Relaxed structures: Cu2CdSnSe4

In Cu2CdSnSe4, one Se atom in 16 was replaced by P or As. All runs used one cell of 32 atoms, in which the atoms and the lattice relaxed.

P substituting for Se in Cu2CdSnSe4 (I-42m), 1 in 16, relaxed in r2SCAN:
32
Lattice="5.8272 -5.8272 0.0057 5.8045 5.8045 0 -0.0058 5.8103 11.5017" pbc="T T T"
Sn 8.714 -2.909 0.009
Sn 8.716 2.893 0.01
Cd 5.805 5.804 0.026
Se 4.34 -1.493 1.623
Se 1.502 1.474 1.642
Se 7.298 1.464 1.623
Se 4.33 4.302 1.642
Cu 5.805 -2.949 2.896
Cu 8.754 -0.001 2.896
Cu 2.831 -0.094 2.97
Cu 5.898 2.974 2.97
Se 7.24 -1.436 4.143
Se 4.398 1.406 4.137
P 7.248 4.361 4.082
Se 10.205 1.404 4.201
Cd 8.62 2.989 5.667
Sn 5.897 5.712 5.655
Sn 5.821 -0.017 5.765
Cd 2.905 2.9 5.765
Se 4.4 4.404 7.344
Se 7.205 7.21 7.344
Se 7.249 1.412 7.363
Se 10.197 4.36 7.363
Cu 5.799 2.892 8.602
Cu 2.903 5.81 8.613
Cu 8.717 5.81 8.602
Cu 5.799 8.706 8.613
Se 4.335 1.47 9.905
Se 1.482 4.323 9.894
Se 7.293 4.316 9.871
Se 4.31 7.299 9.892
Cd 5.807 5.802 11.491

P substituting for Se in Cu2CdSnSe4 (I-42m), 1 in 16, relaxed in PBEsol:
32
Lattice="5.7757 -5.7757 0.0058 5.7577 5.7577 0 -0.0034 5.7611 11.4388" pbc="T T T"
Sn 8.635 -2.877 0.012
Sn 8.643 2.872 0.01
Cd 5.758 5.757 0.027
Se 4.318 -1.469 1.637
Se 7.227 1.44 1.637
Se 1.48 1.447 1.657
Se 4.311 4.277 1.657
Cu 5.758 -2.923 2.881
Cu 2.824 -0.084 2.944
Cu 8.681 0 2.881
Cu 5.842 2.933 2.944
P 7.199 4.317 4.032
Se 7.191 -1.433 4.099
Se 4.348 1.41 4.096
Se 10.108 1.408 4.163
Cd 8.545 2.97 5.639
Sn 5.854 5.661 5.623
Sn 5.771 -0.013 5.733
Cd 2.88 2.877 5.733
Se 7.202 1.418 7.34
Se 10.097 4.314 7.34
Se 4.353 4.359 7.321
Se 7.156 7.162 7.321
Cu 5.751 2.87 8.558
Cu 2.88 5.763 8.569
Cu 8.645 5.765 8.558
Cu 5.752 8.635 8.569
Se 4.311 1.446 9.83
Se 1.457 4.3 9.818
Se 7.219 4.297 9.796
Se 4.286 7.229 9.82
Cd 5.759 5.756 11.43

As substituting for Se in Cu2CdSnSe4 (I-42m), 1 in 16, relaxed in r2SCAN:
32
Lattice="5.8507 -5.8507 0.0023 5.8086 5.8086 0 -0.0188 5.8274 11.532" pbc="T T T"
Sn 8.732 2.885 0.006
Cd 5.806 5.811 0.024
Se 4.378 -1.517 1.614
Se 7.325 1.431 1.614
Se 1.499 1.489 1.635
Se 4.32 4.309 1.635
Cu 5.829 -2.971 2.914
Cu 2.928 -0.027 2.89
Cu 8.78 -0.02 2.914
Cu 5.835 2.881 2.89
As 7.284 4.333 4.05
Se 7.253 -1.444 4.155
Se 4.392 1.416 4.18
Se 10.229 1.388 4.221
Cd 8.672 2.946 5.734
Sn 5.889 5.728 5.695
Sn 5.837 -0.029 5.787
Cd 2.884 2.924 5.8
Se 7.249 1.399 7.402
Se 4.389 4.417 7.379
Se 10.219 4.368 7.402
Se 7.2 7.228 7.379
Cu 5.794 2.895 8.622
Cu 2.89 5.823 8.649
Cu 8.722 5.823 8.622
Cu 5.794 8.727 8.649
Se 4.336 1.473 9.934
Se 1.473 4.336 9.935
Se 7.299 4.318 9.879
Se 4.299 7.319 9.923
Sn 8.71 2.907 11.523
Cd 5.81 5.807 11.494

As substituting for Se in Cu2CdSnSe4 (I-42m), 1 in 16, relaxed in PBEsol:
32
Lattice="5.7992 -5.7992 0.0017 5.7616 5.7616 0 -0.0172 5.7788 11.4678" pbc="T T T"
Sn 8.658 2.866 0.005
Cd 5.757 5.766 0.025
Se 4.358 -1.495 1.626
Se 7.257 1.403 1.626
Se 1.479 1.46 1.651
Se 4.302 4.283 1.651
Cu 5.782 -2.949 2.9
Cu 2.922 -0.021 2.858
Cu 8.711 -0.02 2.9
Cu 5.783 2.84 2.858
As 7.234 4.29 3.996
Se 7.202 -1.441 4.108
Se 4.34 1.421 4.142
Se 10.131 1.392 4.184
Cd 8.595 2.928 5.707
Sn 5.846 5.678 5.664
Sn 5.787 -0.025 5.754
Cd 2.858 2.904 5.767
Se 7.199 1.406 7.379
Se 10.117 4.324 7.379
Se 4.341 4.374 7.356
Se 7.149 7.182 7.356
Cu 5.744 2.874 8.576
Cu 2.866 5.779 8.605
Cu 8.65 5.779 8.576
Cu 5.745 8.657 8.605
Se 7.223 4.3 9.8
Se 4.311 1.451 9.858
Se 1.446 4.315 9.858
Se 4.274 7.25 9.852
Cd 5.762 5.762 11.431
Sn 8.632 2.891 11.461
